Relaxed structures: NaLiTaNbO6

In NaLiTaNbO6, every Li atom was replaced by K or Ag. Each began in the structure of NaLiTaNbO6, and the atoms and the lattice relaxed within its symmetry.

NaKTaNbO6 (R3), relaxed in PBEsol (VASP):
{"group": "R3", "cell": {"a": 5.394, "c": 16.643}, "sites": [["K", "3a", 0, 0, 0.636], ["Na", "3a", 0, 0, 0.3598], ["Nb", "3a", 0, 0, 0.8453], ["O", "9b", 0.0078, 0.6139, 0.4322], ["O", "9b", 0.1036, 0.3437, 0.903], ["Ta", "3a", 0, 0, 0.1535]]}
